HfNbNiSi2 (C2/m)

The starting structure is a calculated one from the Open Quantum Materials Database.

Structure relaxed by r2SCAN in our DFT code. Also run on that structure: the hybrid HSE06 (our DFT code). Relaxed separately: PBEsol (our DFT code) and the machine-learned potential MACE-MPA-0.

Computing times, on virtual CPUs of a shared AMD EPYC server
Method | k-points | One run
r2SCAN (our DFT code) | 9×9×4 | 97 s on 1 CPU
r2SCAN (VASP) | 9×9×4 | not given
PBEsol (our DFT code) | 9×9×4 | 70 s on 1 CPU
r2SCAN+rVV10 (our DFT code) | 9×9×4 | 58 s on 1 CPU
OFR2 (VASP) | 9×9×4 | not given
HSE06 (our DFT code) | 9×9×4 | 82 s on 8 CPUs
MACE-MPA-0 | n/a | under 1 s on 1 CPU
One run is the wall time to compute the 10-atom cell from scratch, at fixed geometry with those k-points, plus any analysis of its bands, orbitals and charges, which differs between methods.

The properties listed below are for a state with no moment on Ni. HSE06 tends to make a metal's bands too wide and its moments too large, so a GGA is often nearer to measurement. The density of states is a broadened average over interpolated bands, and can be 20% or more from the value at the Fermi level itself.

Property | r2SCAN | HSE06 | PBEsol | MACE-MPA-0
Formation energy (eV/atom) | −0.821 | n/a | −0.858 | −0.800
Volume per atom (Å³) | 14.80 | n/a | 14.62 | 14.97
Bulk modulus (GPa) | n/a | n/a | 194 | 181
Density of states at E_F (states/eV per atom) | 0.48 | 0.34 | 0.52 | n/a
Shear modulus (GPa) | n/a | n/a | 105 | 94
Debye temperature from elasticity (K) | n/a | n/a | 468 | 446
Highest phonon at Γ (cm⁻¹) | n/a | n/a | 474 | 448

It has no band gap in r2SCAN, and the states at the Fermi level are mainly Nb d and Hf d. It has none in HSE06 either.

At 0 K, PBEsol finds no imaginary vibration at the zone centre.

The crystal is monoclinic (C2/m). Its primitive cell in extended XYZ format, in Å:
10
Lattice="4.7464 -1.9097 -0.0043 4.7464 1.9097 -0.0043 -4.4057 0 8.1669" pbc="T T T"
Si -0.784 0 7.621
Si 5.872 0 0.538
Si 1.813 0 5.001
Si 3.274 0 3.157
Ni 2.045 0 1.234
Ni 3.042 0 6.924
Nb -0.852 0 4.904
Nb 5.939 0 3.255
Hf -0.717 0 1.465
Hf 5.804 0 6.693